Relaxed structures: ScAlO3

The outermost plane of Sc on both faces of a (010) film of ScAlO3 was replaced by Ga, Y or In. The film has 25 atoms in its cell. They relaxed, at the in-plane lattice that an earlier step gave it.

A (010) film of ScAlO3, about 8 Å thick (on the ordered crystal's own axes), relaxed in PBEsol:
25
Lattice="7.4381 0 0 -1.5405 4.9197 0 0 0 19.4515" pbc="T T F"
O 4.181 1.065 6.425
O -0.247 3.133 6.425
Sc 2.434 0.127 6.635
Al 5.423 2.426 6.627
O 4.515 3.856 6.65
Al 0.386 2.531 8.043
O 1.468 1.111 8.06
O 1.641 3.944 8.057
Sc 3.603 4.708 8.06
O 6.106 1.69 8.155
Sc 2.358 0.207 9.726
O 4.174 0.984 9.726
Al 5.423 2.35 9.726
O -0.147 3.168 9.726
O 4.448 3.808 9.726
O 6.106 1.69 11.297
O 1.468 1.111 11.392
Al 0.386 2.531 11.408
O 1.641 3.944 11.395
Sc 3.603 4.708 11.391
Sc 2.434 0.127 12.817
Al 5.423 2.426 12.825
O 4.515 3.856 12.802
O 4.181 1.065 13.026
O -0.247 3.133 13.027

A (010) film of ScAlO3, about 8 Å thick (on the ordered crystal's own axes), with Ga for the outermost Sc, relaxed in PBEsol:
25
Lattice="7.4381 0 0 -1.5405 4.9197 0 0 0 19.6018" pbc="T T F"
O 4.016 0.971 6.545
O -0.059 3.396 6.554
Al 5.118 2.339 6.72
O 4.46 3.869 6.672
Ga 2.435 0.043 6.888
O 1.468 1.082 8.141
O 6.097 1.738 8.084
Al 0.444 2.547 8.087
Sc 3.621 4.695 8.165
O 1.735 3.909 8.298
Sc 2.426 0.218 9.801
O 4.272 1.032 9.801
Al 5.526 2.377 9.801
O -0.154 3.058 9.801
O 4.538 3.837 9.801
O 1.735 3.909 11.304
Sc 3.621 4.695 11.436
O 1.468 1.082 11.46
O 6.097 1.738 11.517
Al 0.444 2.547 11.515
Ga 2.435 0.043 12.714
Al 5.118 2.339 12.882
O 4.46 3.869 12.93
O -0.059 3.396 13.048
O 4.016 0.971 13.057

A (010) film of ScAlO3, about 8 Å thick (on the ordered crystal's own axes), with Y for the outermost Sc, relaxed in PBEsol:
25
Lattice="7.4381 0 0 -1.5405 4.9197 0 0 0 19.6018" pbc="T T F"
O 4.258 1.086 6.406
O -0.208 2.98 6.424
Y 2.325 0.173 6.535
Al 5.456 2.411 6.682
O 4.63 3.899 6.762
Al 0.373 2.534 8.14
O 1.625 3.945 8.09
Sc 3.592 4.717 8.127
O 1.431 1.121 8.198
O 6.087 1.71 8.246
Sc 2.352 0.198 9.801
O 4.168 0.976 9.801
Al 5.39 2.362 9.801
O -0.169 3.202 9.801
O 4.399 3.807 9.801
O 1.431 1.121 11.403
O 6.087 1.71 11.355
Al 0.373 2.534 11.462
O 1.625 3.945 11.512
Sc 3.592 4.717 11.475
O 4.63 3.899 12.84
Al 5.456 2.411 12.92
Y 2.325 0.173 13.067
O 4.258 1.086 13.196
O -0.208 2.98 13.178

A (010) film of ScAlO3, about 8 Å thick (on the ordered crystal's own axes), with In for the outermost Sc, relaxed in PBEsol:
25
Lattice="7.4381 0 0 -1.5405 4.9197 0 0 0 19.6018" pbc="T T F"
O 4.218 1.075 6.442
O -0.222 3.151 6.486
In 2.409 0.104 6.635
Al 5.388 2.461 6.677
O 4.528 3.911 6.705
Al 0.401 2.523 8.138
Sc 3.601 4.711 8.144
O 1.396 1.061 8.187
O 6.081 1.728 8.183
O 1.693 3.866 8.198
Sc 2.379 0.17 9.801
O 4.192 1.001 9.801
Al 5.435 2.371 9.801
O -0.182 3.141 9.801
O 4.468 3.835 9.801
O 1.396 1.061 11.415
O 6.081 1.728 11.419
O 1.693 3.866 11.403
Al 0.401 2.523 11.464
Sc 3.601 4.711 11.457
Al 5.388 2.461 12.925
O 4.528 3.911 12.896
In 2.409 0.104 12.967
O -0.222 3.151 13.116
O 4.218 1.075 13.16
